Relaxed structures: TiW2

The crystal structure of TiW2 was changed from P-3m1 to I4/mmm or Fd-3m. The composition was held, and the atoms and the lattice relaxed within each structure's symmetry.

TiW2 (P-3m1), relaxed in r2SCAN (our DFT code):
{"group": "P-3m1", "cell": {"a": 4.458, "c": 2.776}, "sites": [["Ti", "1a", 0, 0, 0], ["W", "2d", "1/3", "2/3", 0.3518]]}

TiW2 (P-3m1), relaxed in AM05 (VASP):
{"group": "P-3m1", "cell": {"a": 4.419, "c": 2.735}, "sites": [["Ti", "1a", 0, 0, 0], ["W", "2d", "1/3", "2/3", 0.3483]]}

TiW2 (P-3m1), relaxed in MS1 (VASP):
{"group": "P-3m1", "cell": {"a": 4.439, "c": 2.771}, "sites": [["Ti", "1a", 0, 0, 0], ["W", "2d", "1/3", "2/3", 0.3507]]}

TiW2 (P-3m1), relaxed in r2SCAN+rVV10 (our DFT code):
{"group": "P-3m1", "cell": {"a": 4.447, "c": 2.768}, "sites": [["Ti", "1a", 0, 0, 0], ["W", "2d", "1/3", "2/3", 0.3514]]}

TiW2 (I4/mmm), relaxed in AM05 (VASP):
{"group": "I4/mmm", "cell": {"a": 3.127, "c": 9.47}, "sites": [["Ti", "2a", 0, 0, 0], ["W", "4e", 0, 0, 0.3274]]}

TiW2 (Fd-3m), relaxed in AM05 (VASP):
{"group": "Fd-3m", "origin": 2, "cell": {"a": 7.367}, "sites": [["Ti", "8a", 0.125, 0.125, 0.125], ["W", "16d", 0, 0, 0.5]]}

TiW2 (Fd-3m), relaxed in MS1 (VASP):
{"group": "Fd-3m", "origin": 2, "cell": {"a": 7.415}, "sites": [["Ti", "8a", 0.125, 0.125, 0.125], ["W", "16d", 0, 0, 0.5]]}

TiW2 (Fd-3m), relaxed in r2SCAN+rVV10 (our DFT code):
{"group": "Fd-3m", "origin": 2, "cell": {"a": 7.422}, "sites": [["Ti", "8a", 0.125, 0.125, 0.125], ["W", "16d", 0, 0, 0.5]]}
